Crystal record: KNaMg2Bi2 (P4mm)

The starting structure is a calculated one from the Open Quantum Materials Database.

Method
We optimised the atoms and lattice with plane-wave r2SCAN in VASP, keeping the symmetry. We then ran G0W0@r2SCAN (VASP) on the result.

Computing times, on virtual CPUs of a shared Intel Xeon server
Method | k-points | One run
r2SCAN (VASP) | 6×6×4 | 2.8 min on 1 CPU
LAK (VASP) | 6×6×4 | 2.9 min on 1 CPU
r2SCANh (VASP) | 3×3×2 | 1.9 min on 2 CPUs
HSE06 (VASP) | 3×3×2 | 1.9 min on 2 CPUs
G0W0@r2SCAN (VASP) | 3×3×2 | 9.3 min on 16 CPUs
evGW0@r2SCAN (VASP) | 3×3×2 | 8 min on 16 CPUs
One run is the wall time to compute the 6-atom cell from scratch, at fixed geometry with those k-points, plus any analysis of its bands, orbitals and charges, which differs between methods.

The G0W0@r2SCAN gap is rough, as its basis and k-mesh aren't fully converged. Spin-orbit coupling is left out of the properties listed below, though the crystal holds Bi. For the thermal conductivity, force constants were fitted to randomly displaced supercells, with k-meshes of their own, for the phonons' Boltzmann equation with three-phonon, four-phonon and isotope scattering. The crystal is perfect, ordered and at its 0 K volume, and conduction and scattering by electrons are left out. With r2SCAN or PBEsol, half of about 90 measured crystals came within a fifth and nine in ten within a factor of 2, not counting the softest and most anharmonic, for which no value is given. Heat that tunnels between modes is added, by Wigner's formula. Where no program gave Born charges under r2SCAN, PBEsol's were used, which in eleven tests changed a value by up to 4%. Where vibrations are sensitive to thermal motion, as here, PBEsol has typically come out a sixth too low. A random alloy can conduct several times less than an ordered one, and tens of times less if its masses differ widely.

Structure
The crystal is tetragonal (P4mm). Its primitive cell in fractional coordinates:
a, b, c = 4.803, 4.803, 8.168 Å; α, β, γ = 90°, 90°, 90°
Na 0.5 0.5 0.3045
Mg 0.5 0 0.6432
Mg 0 0.5 0.6432
K 0 0 0.0002
Bi 0 0 0.4271
Bi 0.5 0.5 0.8573

Properties
Property | r2SCAN | G0W0@r2SCAN
Band gap (eV) | 0.73 | 1.02
Formation energy (eV/atom) | −0.568 | n/a
Volume per atom (Å³) | 31.41 | n/a
Mean lattice thermal conductivity at 300 K (W/(m K)) | 1.36 | n/a

In r2SCAN the gap is direct; the valence edge is mainly Bi p; the conduction edge is mainly Bi s and Na s. The self-consistent evGW0@r2SCAN in the program VASP gives a band gap of 1.03 eV. All-electron WC in the program FLEUR disagrees on the band gap, giving 0.22 eV. Local-orbital LDA in the program SIESTA disagrees on the band gap, giving 0.22 eV. M11-L in the program VASP has no result, as it failed a test of convergence.

Stability
At 0 K, PBEsol in the program VASP finds no imaginary vibration at the zone centre.